Relaxed structures: C8H12N4

In C8H12N4, every N atom was replaced by P, As or Sb. Each began in the structure of C8H12N4, and the atoms and the lattice relaxed within its symmetry.

C8H12N4 (P-1), relaxed in r2SCAN+rVV10 (our DFT code):
{"group": "P-1", "cell": {"a": 5.25, "b": 6.033, "c": 7.393, "alpha": 79.8, "beta": 83.88, "gamma": 73.34}, "sites": [["C", "2i", 0.0727, 0.2722, 0.8669], ["C", "2i", 0.1208, 0.655, 0.2877], ["C", "2i", 0.2284, 0.8593, 0.3083], ["C", "2i", 0.3432, 0.4534, 0.2489], ["H", "2i", 0.0361, 0.7633, 0.0021], ["H", "2i", 0.0604, 0.0064, 0.3369], ["H", "2i", 0.1678, 0.409, 0.8726], ["H", "2i", 0.2234, 0.1129, 0.8399], ["H", "2i", 0.3324, 0.9117, 0.1795], ["H", "2i", 0.3644, 0.8134, 0.4191], ["N", "2i", 0.0365, 0.3986, 0.5395], ["N", "2i", 0.478, 0.6992, 0.7858]]}

C8H12P4 (P-1), relaxed in HSE06+D3 (VASP):
{"group": "P-1", "cell": {"a": 5.703, "b": 6.808, "c": 8.435, "alpha": 80.78, "beta": 88.85, "gamma": 73.89}, "sites": [["C", "2i", 0.0623, 0.2717, 0.8809], ["C", "2i", 0.1202, 0.6714, 0.2621], ["C", "2i", 0.2305, 0.8512, 0.2725], ["C", "2i", 0.3112, 0.4853, 0.2484], ["H", "2i", 0.0307, 0.7597, 0.0074], ["H", "2i", 0.0874, 0.9908, 0.2884], ["H", "2i", 0.1452, 0.3958, 0.89], ["H", "2i", 0.2077, 0.1324, 0.8676], ["H", "2i", 0.3238, 0.8846, 0.1612], ["H", "2i", 0.3622, 0.8133, 0.3725], ["P", "2i", 0.069, 0.3519, 0.551], ["P", "2i", 0.4814, 0.7108, 0.7663]]}

C8H12P4 (P-1), relaxed in r2SCAN+D3(BJ) (our DFT code):
{"group": "P-1", "cell": {"a": 5.64, "b": 6.631, "c": 8.327, "alpha": 98.04, "beta": 90.04, "gamma": 105.21}, "sites": [["C", "2i", 0.0641, 0.7297, 0.8871], ["C", "2i", 0.1189, 0.3243, 0.26], ["C", "2i", 0.2279, 0.1368, 0.2738], ["C", "2i", 0.3126, 0.5114, 0.2474], ["H", "2i", 0.0316, 0.2395, 0.0019], ["H", "2i", 0.0821, 0.996, 0.2881], ["H", "2i", 0.1478, 0.6016, 0.8982], ["H", "2i", 0.21, 0.8713, 0.8746], ["H", "2i", 0.3227, 0.1037, 0.1629], ["H", "2i", 0.359, 0.1713, 0.3765], ["P", "2i", 0.0745, 0.65, 0.5527], ["P", "2i", 0.4737, 0.2904, 0.7651]]}

C8H12P4 (P-1), relaxed in r2SCAN+rVV10 (our DFT code):
{"group": "P-1", "cell": {"a": 5.632, "b": 6.637, "c": 8.297, "alpha": 81.91, "beta": 89.86, "gamma": 74.75}, "sites": [["C", "2i", 0.0637, 0.2712, 0.8878], ["C", "2i", 0.1203, 0.6745, 0.2592], ["C", "2i", 0.2311, 0.8611, 0.272], ["C", "2i", 0.313, 0.4866, 0.2467], ["H", "2i", 0.032, 0.7588, 0.0002], ["H", "2i", 0.0858, 0.0026, 0.2868], ["H", "2i", 0.1487, 0.3987, 0.8982], ["H", "2i", 0.209, 0.1289, 0.875], ["H", "2i", 0.3259, 0.8934, 0.1601], ["H", "2i", 0.3631, 0.826, 0.3748], ["P", "2i", 0.0732, 0.3495, 0.5524], ["P", "2i", 0.4739, 0.7127, 0.7655]]}
